Relaxed structures: Co2B

The amount of Pd in Co2B was varied, by putting it in place of one Co atom in cells of 24 and 6 atoms. In each cell the atoms and the lattice relaxed.

Pd substituting for Co in Co2B (I4/mcm), 6.25% Pd, spin-polarized, relaxed in PBEsol (Quantum ESPRESSO):
{"group": "Imm2", "cell": {"a": 6.991, "b": 8.465, "c": 6.987}, "sites": [["B", "8e", 0.2428, 0.3628, 0.2528], ["B", "8e", 0.2494, 0.129, 0.2502], ["Co", "2a", 0, 0, 0.3167], ["Co", "2b", 0, 0.5, 0.3297], ["Co", "2b", 0, 0.5, 0.6658], ["Co", "4c", 0.1645, 0.5, 0.9974], ["Co", "4c", 0.1731, 0, 0.0018], ["Co", "4d", 0, 0.2492, 0.1649], ["Co", "4d", 0, 0.2578, 0.8385], ["Co", "8e", 0.1667, 0.2505, 0.5009], ["Pd", "2a", 0, 0, 0.6672]]}

Pd substituting for Co in Co2B (I4/mcm), 25% Pd, spin-polarized, relaxed in PBEsol (Quantum ESPRESSO):
6
Lattice="-2.5448 2.5448 2.165 2.5448 -2.5448 2.165 2.5182 2.5182 -2.165" pbc="T T T"
Co 1.678 0.847 0
Pd 0.799 3.343 0
B 0.034 0.034 1.082
Co 1.644 -0.9 2.165
Co 0.847 1.678 2.165
B 0.034 0.034 3.247
